Crystal record: La4Pd3PtP2As2O4 (Fmm2)

La4Pd3PtP2As2O4 was derived from La2Pd2PAsO2 (P4mm) by replacing 25% of the Pd by Pt in an ordered pattern.

We optimised the atoms and lattice with plane-wave r2SCAN in VASP, keeping the symmetry. We then ran the hybrid HSE06 (VASP) on the result. For comparison we relaxed it with PBEsol (VASP) and the machine-learned potential MACE-MPA-0.

Computing times, on virtual CPUs of a shared Intel Xeon server
Method | k-points | One run
r2SCAN (VASP) | 6×6×6 | not given
PBEsol (VASP) | 6×6×6 | not given
MS-B86bl (VASP) | 6×6×6 | not given
HSE06 (VASP) | 6×6×6 | not given
MACE-MPA-0 | n/a | under 1 s on 1 CPU
PBEsol+DMFT (w2dynamics) | 6×6×6 | 9.6 min on 16 CPUs
One run is the wall time to compute the 16-atom cell from scratch, at fixed geometry with those k-points, plus any analysis of its bands, orbitals and charges, which differs between methods. HSE06 (VASP) takes its exact exchange from every second k-point along each axis. DMFT's k-points and times are for primitive cells, which can have fewer atoms, and one run covers its bands and all the iterations of its loop.

The formation energy's elemental references include orthorhombic P. HSE06 tends to make a metal's bands too wide and its moments too large, so a GGA is often nearer to measurement. The density of states is a broadened average over interpolated bands, and can be 20% or more from the value at the Fermi level itself.

Method | Formation energy (eV/atom) | Volume per atom (Å³) | Bulk modulus (GPa) | Density of states within 0.4 eV of E_F (states/eV per atom)
r2SCAN | −2.123 | 18.34 | n/a | 0.37
HSE06 | n/a | n/a | n/a | 0.26
PBEsol | −1.980 | 17.72 | n/a | 0.40
MACE-MPA-0 | −1.950 | 18.02 | 86 | n/a

It has no band gap in r2SCAN. It has none in HSE06 either. Dynamical mean-field theory (PBEsol+DMFT in w2dynamics; U = 5.2 eV and J = 0.7 eV on Pd d; a static U of 2 eV on As p and 8 eV on O p and 2 eV on P p; no 4f states) describes the paramagnet at 600 K. Such results depend on U and J, and some true Mott insulators stay metals. The paramagnet is a Fermi liquid. It has a mass enhancement of 1.0 and no large unscreened d moment.

At 0 K, MACE-MPA-0 finds no imaginary vibration in a supercell of 64 atoms. Its r2SCAN energy of mixing from La2Pd2PAsO2 and La2Pt2PAsO2 in the P4mm structure is −7 meV/atom.

Orthorhombic, Fmm2 (No. 42), with a = 8.403 Å, b = 8.421 Å, c = 16.586 Å
O 4a (0, 0, 0.3183), 4a (0, 0, 0.8214), 8b (1/4, 1/4, 0.3198)
P 8d (0.254, 0, 0.1429)
As 8c (0, 0.249, 0.4927)
Pt 4a (0, 0, 0.5739)
Pd 4a (0, 0, 0.0759), 8b (1/4, 1/4, 0.0749)
La 8c (0, 0.252, 0.2499), 8d (0.248, 0, 0.3895)